Relaxed structures: WMo3Se6Te2

In WMo3Se6Te2, one Te atom in 6 (site 1 of 2) was replaced by Br, I or Bi. All runs used one cell of 36 atoms, in which the atoms and the lattice relaxed.

WMo3Se6Te2 (P3m1), relaxed in PBE+D3(BJ) (VASP):
{"group": "P3m1", "cell": {"a": 3.331, "c": 26.003}, "sites": [["Mo", "1a", 0, 0, 0.3857], ["Mo", "1b", "1/3", "2/3", 0.1146], ["Mo", "1b", "1/3", "2/3", 0.6279], ["Se", "1a", 0, 0, 0.0515], ["Se", "1a", 0, 0, 0.5642], ["Se", "1a", 0, 0, 0.6916], ["Se", "1b", "1/3", "2/3", 0.4489], ["Se", "1b", "1/3", "2/3", 0.8076], ["Se", "1b", "1/3", "2/3", 0.9359], ["Te", "1a", 0, 0, 0.1876], ["Te", "1b", "1/3", "2/3", 0.3128], ["W", "1a", 0, 0, 0.8717]]}

Br substituting for Te (site 1 of 2) in WMo3Se6Te2 (P3m1), 1 in 6, spin-polarized, relaxed in PBE+D3(BJ) (VASP):
{"group": "P31m", "cell": {"a": 5.751, "c": 25.992}, "sites": [["Br", "1a", 0, 0, 0.1841], ["Mo", "1a", 0, 0, 0.3855], ["Mo", "2b", "1/3", "2/3", 0.3852], ["Mo", "3c", 0, 0.6667, 0.6278], ["Mo", "3c", 0, 0.6686, 0.1154], ["Se", "1a", 0, 0, 0.0513], ["Se", "1a", 0, 0, 0.5638], ["Se", "1a", 0, 0, 0.6917], ["Se", "2b", "1/3", "2/3", 0.0522], ["Se", "2b", "1/3", "2/3", 0.5638], ["Se", "2b", "1/3", "2/3", 0.6917], ["Se", "3c", 0, 0.6662, 0.4487], ["Se", "3c", 0, 0.6666, 0.9362], ["Se", "3c", 0, 0.6667, 0.8076], ["Te", "2b", "1/3", "2/3", 0.1896], ["Te", "3c", 0, 0.6679, 0.312], ["W", "1a", 0, 0, 0.8719], ["W", "2b", "1/3", "2/3", 0.8719]]}

I substituting for Te (site 1 of 2) in WMo3Se6Te2 (P3m1), 1 in 6, spin-polarized, relaxed in PBE+D3(BJ) (VASP):
{"group": "P31m", "cell": {"a": 5.766, "c": 26.028}, "sites": [["I", "1a", 0, 0, 0.1891], ["Mo", "1a", 0, 0, 0.3861], ["Mo", "2b", "1/3", "2/3", 0.3859], ["Mo", "3c", 0, 0.6627, 0.1142], ["Mo", "3c", 0, 0.6667, 0.6279], ["Se", "1a", 0, 0, 0.0516], ["Se", "1a", 0, 0, 0.5641], ["Se", "1a", 0, 0, 0.6916], ["Se", "2b", "1/3", "2/3", 0.0507], ["Se", "2b", "1/3", "2/3", 0.5642], ["Se", "2b", "1/3", "2/3", 0.6916], ["Se", "3c", 0, 0.6665, 0.4491], ["Se", "3c", 0, 0.6666, 0.8073], ["Se", "3c", 0, 0.6668, 0.9356], ["Te", "2b", "1/3", "2/3", 0.1887], ["Te", "3c", 0, 0.6668, 0.313], ["W", "1a", 0, 0, 0.8714], ["W", "2b", "1/3", "2/3", 0.8715]]}

Bi substituting for Te (site 1 of 2) in WMo3Se6Te2 (P3m1), 1 in 6, spin-polarized, relaxed in PBE+D3(BJ) (VASP):
{"group": "P31m", "cell": {"a": 5.758, "c": 26.089}, "sites": [["Bi", "1a", 0, 0, 0.1945], ["Mo", "1a", 0, 0, 0.3872], ["Mo", "2b", "1/3", "2/3", 0.3877], ["Mo", "3c", 0, 0.6662, 0.1115], ["Mo", "3c", 0, 0.6667, 0.6282], ["Se", "1a", 0, 0, 0.0497], ["Se", "1a", 0, 0, 0.5647], ["Se", "1a", 0, 0, 0.6918], ["Se", "2b", "1/3", "2/3", 0.0488], ["Se", "2b", "1/3", "2/3", 0.5646], ["Se", "2b", "1/3", "2/3", 0.6918], ["Se", "3c", 0, 0.6666, 0.8072], ["Se", "3c", 0, 0.6667, 0.9352], ["Se", "3c", 0, 0.6674, 0.4505], ["Te", "2b", "1/3", "2/3", 0.1854], ["Te", "3c", 0, 0.6652, 0.3145], ["W", "1a", 0, 0, 0.8712], ["W", "2b", "1/3", "2/3", 0.8712]]}
